Relaxed structures: Ag5In3

In Ag5In3, one Ag atom in 20 (site 3 of 5) was replaced by Ni or Pt. All runs used one cell of 32 atoms, in which the atoms and the lattice relaxed.

Ag5In3 (P3m1), relaxed in HSE06:
{"group": "P3m1", "cell": {"a": 3.134, "c": 19.25}, "sites": [["Ag", "1a", 0, 0, 0.2441], ["Ag", "1a", 0, 0, 0.7624], ["Ag", "1b", "1/3", "2/3", 0.3612], ["Ag", "1b", "1/3", "2/3", 0.8797], ["Ag", "1c", "2/3", "1/3", 0.1265], ["In", "1a", 0, 0, 0.003], ["In", "1a", 0, 0, 0.4873], ["In", "1c", "2/3", "1/3", 0.6357]]}

Ni substituting for Ag (site 3 of 5) in Ag5In3 (P3m1), 1 in 20, relaxed in r2SCAN:
{"group": "P3m1", "cell": {"a": 6.22, "c": 18.999}, "sites": [["Ag", "1a", 0, 0, 0.7647], ["Ag", "1b", "1/3", "2/3", 0.1279], ["Ag", "1c", "2/3", "1/3", 0.3586], ["Ag", "1c", "2/3", "1/3", 0.8807], ["Ag", "3d", 0.0002, 0.5001, 0.2434], ["Ag", "3d", 0.0004, 0.5002, 0.7633], ["Ag", "3d", 0.1576, 0.3152, 0.355], ["Ag", "3d", 0.1688, 0.3377, 0.881], ["Ag", "3d", 0.3146, 0.1573, 0.1317], ["In", "1a", 0, 0, 0.0027], ["In", "1a", 0, 0, 0.4877], ["In", "1b", "1/3", "2/3", 0.6337], ["In", "3d", 0.0017, 0.5009, 0.4825], ["In", "3d", 0.3338, 0.1669, 0.6364], ["In", "3d", 0.5012, 0.0023, 0.0066], ["Ni", "1a", 0, 0, 0.2442]]}

Ni substituting for Ag (site 3 of 5) in Ag5In3 (P3m1), 1 in 20, relaxed in PBEsol:
{"group": "P3m1", "cell": {"a": 6.14, "c": 18.777}, "sites": [["Ag", "1a", 0, 0, 0.7639], ["Ag", "1b", "1/3", "2/3", 0.1277], ["Ag", "1c", "2/3", "1/3", 0.3591], ["Ag", "1c", "2/3", "1/3", 0.8809], ["Ag", "3d", 0.0002, 0.5001, 0.7628], ["Ag", "3d", 0.0003, 0.5001, 0.2436], ["Ag", "3d", 0.1589, 0.3177, 0.3561], ["Ag", "3d", 0.1684, 0.3367, 0.881], ["Ag", "3d", 0.3172, 0.1586, 0.131], ["In", "1a", 0, 0, 0.0029], ["In", "1a", 0, 0, 0.4875], ["In", "1b", "1/3", "2/3", 0.6342], ["In", "3d", 0.0015, 0.5008, 0.483], ["In", "3d", 0.3337, 0.1669, 0.6363], ["In", "3d", 0.5009, 0.0019, 0.0062], ["Ni", "1a", 0, 0, 0.2442]]}

Ni substituting for Ag (site 3 of 5) in Ag5In3 (P3m1), 1 in 20, relaxed in HSE06:
{"group": "P3m1", "cell": {"a": 6.259, "c": 19.134}, "sites": [["Ag", "1a", 0, 0, 0.7638], ["Ag", "1b", "1/3", "2/3", 0.1275], ["Ag", "1c", "2/3", "1/3", 0.3597], ["Ag", "1c", "2/3", "1/3", 0.881], ["Ag", "3d", 0, 0.5, 0.7625], ["Ag", "3d", 0.0001, 0.5, 0.2437], ["Ag", "3d", 0.1581, 0.3163, 0.3562], ["Ag", "3d", 0.1686, 0.3373, 0.881], ["Ag", "3d", 0.3158, 0.1579, 0.131], ["In", "1a", 0, 0, 0.0027], ["In", "1a", 0, 0, 0.4878], ["In", "1b", "1/3", "2/3", 0.6334], ["In", "3d", 0.0016, 0.5008, 0.4836], ["In", "3d", 0.3337, 0.1669, 0.6357], ["In", "3d", 0.501, 0.002, 0.0063], ["Ni", "1a", 0, 0, 0.2444]]}

Pt substituting for Ag (site 3 of 5) in Ag5In3 (P3m1), 1 in 20, relaxed in r2SCAN:
{"group": "P3m1", "cell": {"a": 6.208, "c": 19.136}, "sites": [["Ag", "1a", 0, 0, 0.7649], ["Ag", "1b", "1/3", "2/3", 0.127], ["Ag", "1c", "2/3", "1/3", 0.3585], ["Ag", "1c", "2/3", "1/3", 0.8807], ["Ag", "3d", 0.0005, 0.5003, 0.7636], ["Ag", "3d", 0.0006, 0.5003, 0.2431], ["Ag", "3d", 0.1632, 0.3264, 0.358], ["Ag", "3d", 0.1685, 0.337, 0.8805], ["Ag", "3d", 0.3246, 0.1623, 0.1286], ["In", "1a", 0, 0, 0.0021], ["In", "1a", 0, 0, 0.4904], ["In", "1b", "1/3", "2/3", 0.6328], ["In", "3d", 0.0007, 0.5003, 0.4832], ["In", "3d", 0.334, 0.167, 0.6376], ["In", "3d", 0.5008, 0.0015, 0.0051], ["Pt", "1a", 0, 0, 0.2441]]}

Pt substituting for Ag (site 3 of 5) in Ag5In3 (P3m1), 1 in 20, relaxed in PBEsol:
{"group": "P3m1", "cell": {"a": 6.128, "c": 18.922}, "sites": [["Ag", "1a", 0, 0, 0.7642], ["Ag", "1b", "1/3", "2/3", 0.1269], ["Ag", "1c", "2/3", "1/3", 0.3592], ["Ag", "1c", "2/3", "1/3", 0.8807], ["Ag", "3d", 0.0003, 0.5002, 0.7631], ["Ag", "3d", 0.0005, 0.5002, 0.2433], ["Ag", "3d", 0.1639, 0.3279, 0.3587], ["Ag", "3d", 0.1681, 0.3361, 0.8806], ["Ag", "3d", 0.3261, 0.1631, 0.1281], ["In", "1a", 0, 0, 0.0024], ["In", "1a", 0, 0, 0.4894], ["In", "1b", "1/3", "2/3", 0.6337], ["In", "3d", 0.0006, 0.5003, 0.4839], ["In", "3d", 0.3337, 0.1669, 0.6374], ["In", "3d", 0.5006, 0.0012, 0.0048], ["Pt", "1a", 0, 0, 0.2442]]}

Pt substituting for Ag (site 3 of 5) in Ag5In3 (P3m1), 1 in 20, relaxed in HSE06:
{"group": "P3m1", "cell": {"a": 6.256, "c": 19.219}, "sites": [["Ag", "1a", 0, 0, 0.7639], ["Ag", "1b", "1/3", "2/3", 0.1266], ["Ag", "1c", "2/3", "1/3", 0.36], ["Ag", "1c", "2/3", "1/3", 0.8808], ["Ag", "3d", 0.0001, 0.5, 0.7625], ["Ag", "3d", 0.0005, 0.5002, 0.2436], ["Ag", "3d", 0.1624, 0.3248, 0.3589], ["Ag", "3d", 0.1687, 0.3374, 0.8804], ["Ag", "3d", 0.3229, 0.1614, 0.1284], ["In", "1a", 0, 0, 0.0017], ["In", "1a", 0, 0, 0.4904], ["In", "1b", "1/3", "2/3", 0.6327], ["In", "3d", 0.0008, 0.5004, 0.4845], ["In", "3d", 0.3339, 0.167, 0.6365], ["In", "3d", 0.5008, 0.0017, 0.0051], ["Pt", "1a", 0, 0, 0.2445]]}
